Computed properties of Hf4MoS8Te2 (P3m1)

Hf4MoS8Te2 was derived from Hf4ZrS8Te2 (P3m1; itself made from HfS2 by substitution) by replacing Zr by Mo.

Method
rVV10: plane-wave DFT (our DFT code), gave the structure
HSE06: hybrid DFT (our DFT code), at the rVV10 geometry
r2SCAN+rVV10: meta-GGA DFT (our DFT code), relaxed for itself

Computing times, on virtual CPUs of a shared AMD EPYC server
Method | k-points | One run
rVV10 (our DFT code) | 10×10×1 | 66 s on 1 CPU
MVS (VASP) | 10×10×1 | not given
r2SCAN+rVV10 (our DFT code) | 10×10×1 | 50 s on 2 CPUs
HSE03 (our DFT code) | 6×6×1 | 81 s on 4 CPUs
HSE06 (our DFT code) | 10×10×1 | 1.7 min on 8 CPUs
PBEsol+DMFT (w2dynamics) | 10×10×1 | not given
One run is the wall time to compute the 15-atom cell from scratch, at fixed geometry with those k-points, plus any analysis of its bands, orbitals and charges, which differs between methods. DMFT's k-points and times are for primitive cells, which can have fewer atoms, and one run covers its bands and all the iterations of its loop.

A machine-learned potential finds that this structure, once disturbed, distorts and gains at least 23 meV per atom. The formation energy's elemental references include the S8 molecule. HSE06 tends to make a metal's bands too wide and its moments too large, so a GGA is often nearer to measurement. The density of states is a broadened average over interpolated bands, and can be 20% or more from the value at the Fermi level itself. The geometry comes from the rVV10 functional, which tends to make lattice constants too large, by up to about 3%.

Structure
The crystal is trigonal (P3m1). Its primitive cell in extended XYZ format, in Å:
15
Lattice="3.6535 0 0 -1.8267 3.164 0 0 0 30.3759" pbc="T T T"
S 1.827 1.055 4.802
S 1.827 1.055 10.668
S 0 2.109 7.734
S 1.827 1.055 16.524
S 0 2.109 13.591
S 0 2.109 19.455
S 1.827 1.055 28.849
S 0 2.109 26.006
Mo 0 0 30.124
Te 0 2.109 1.639
Te 1.827 1.055 22.61
Hf 0 0 6.279
Hf 0 0 12.13
Hf 0 0 17.981
Hf 0 0 24.616

Stability
At 0 K, rVV10 finds no imaginary vibration at the zone centre.

Properties
Property | rVV10 | HSE06 | r2SCAN+rVV10
Formation energy (eV/atom) | −1.310 | n/a | −1.471
Volume per atom (Å³) | 23.41 | n/a | 22.97
Bulk modulus (GPa) | 37 | n/a | 36
Density of states within 0.4 eV of E_F (states/eV per atom) | 0.34 | 0.25 | 0.29

It has no band gap in rVV10, and the states at the Fermi level are mainly Hf d and Mo d. It has none in HSE06 either. Dynamical mean-field theory (PBEsol+DMFT in w2dynamics; U = 3.2 eV and J = 0.53 eV on Mo d; a static U of 3 eV on S p and 2 eV on Te p) describes the paramagnet at 600 K. Such results depend on U and J, and some true Mott insulators stay metals. The paramagnet is a Fermi liquid. It has a mass enhancement of 1.1 and no large unscreened d moment.